Magnetic moments of AgFeVF6 (P42nm)

The starting structure is that of LiNiRhF6 (P42nm), with Ni replaced by Fe, Li replaced by Ag, and Rh replaced by V.

VASP relaxed the atoms and the lattice in PBE+U, with PBE PAW potentials (F, V_pv, Fe_pv, Ag), a 520 eV cutoff, Gaussian smearing of 0.05 eV, U = 3.25 eV on V d, U = 5.3 eV on Fe d and 5×5×2 k-points along the computed cell's own vectors. r2SCAN was run once at that geometry, with no U, from the same starting spins. The spins are collinear and spin–orbit coupling is left out, so no moment has an orbital part. An atom's moment is the part within a sphere round it, so the atoms' moments needn't add up to the cell's. In a test, such moments on V to Ni lay typically 0.2 to 0.4 μB from measured ordered moments. In a test, a search of spin orders like the one below ended with antiparallel spins for three in four known antiferromagnets, and with parallel ones for seven in eight ferromagnets.

Computing times, on virtual CPUs of a shared server
Method | k-points | Work | Runs | Total CPU time
PBE+U (VASP) | 5×5×2 | 1 cell of 18 atoms, relaxed | 7 | 2.3 h
r2SCAN (VASP) | 5×5×2 | 1 cell of 18 atoms, fixed geometry | 1 | 7.6 h
A total includes any relaxation, mostly from another method's geometry, and further runs for band edges, spin states, other properties or references, whose cells and meshes can differ.

The PBE+U formation energy is against the pure elements, each relaxed by the same method but with no U on V or Fe. It includes the fitted corrections of Wang et al. (2021) that the Materials Project uses: −0.462 eV for each F, −1.700 eV for each V and −2.256 eV for each Fe. In a test on known compounds, such values lay typically 0.05 eV per atom from measured enthalpies, and over 0.18 in one case of ten. It doesn't show whether the crystal is stable against other compounds.

The crystal is tetragonal (P42nm). Its 18-atom cell in POSCAR format:
AgFeVF6
1.0
5.0552 0 0
0 5.0552 0
0 0 9.9594
F V Fe Ag
12 2 2 2
Direct
0.1723 0.8277 0.4896
0.8277 0.1723 0.4896
0.3277 0.3277 0.9896
0.6723 0.6723 0.9896
0.2137 0.7863 0.1959
0.7863 0.2137 0.1959
0.2863 0.2863 0.6959
0.7137 0.7137 0.6959
0.7729 0.2271 0.8153
0.2271 0.7729 0.8153
0.7271 0.7271 0.3153
0.2729 0.2729 0.3153
0.5 0.5 0.8311
0 0 0.3311
0.5 0.5 0.168
0 0 0.668
0.5 0.5 0.4993
0 0 0.9993

Spin moments in μB, in the same order of atoms:
PBE+U: 0.02 0.02 0.02 0.02 0.02 0.02 0.02 0.02 0.01 0.01 0.01 0.01 1.92 1.92 3.79 3.79 0.00 0.00
r2SCAN: 0.03 0.03 0.03 0.03 0.05 0.05 0.05 0.05 0.02 0.02 0.02 0.02 1.91 1.91 3.74 3.74 0.00 0.00

Net spin moment of the 18-atom cell: PBE+U gives 12.00 μB, r2SCAN gives 12.10 μB
Formation energy: PBE+U gives −2.546 eV/atom
Volume: PBE+U gives 14.14 Å³ per atom

In PBE+U the state given has parallel spins, and a gap at the computed k-points. Its spins started with sizes of 3 μB on V and 5 μB on Fe. The crystal was first relaxed from a start with parallel spins, and two other patterns of signs were then tried at that geometry. The first state is the one given. The nearest other had antiparallel spins that don't cancel, with a net moment of 4.00 μB for this cell, and lay 714 meV per atom of Fe or V above it. An order that wasn't tried may lie lower. The relaxation kept the symmetry of the atoms and their starting spins. Any distortions of under 0.02 Å were then averaged out.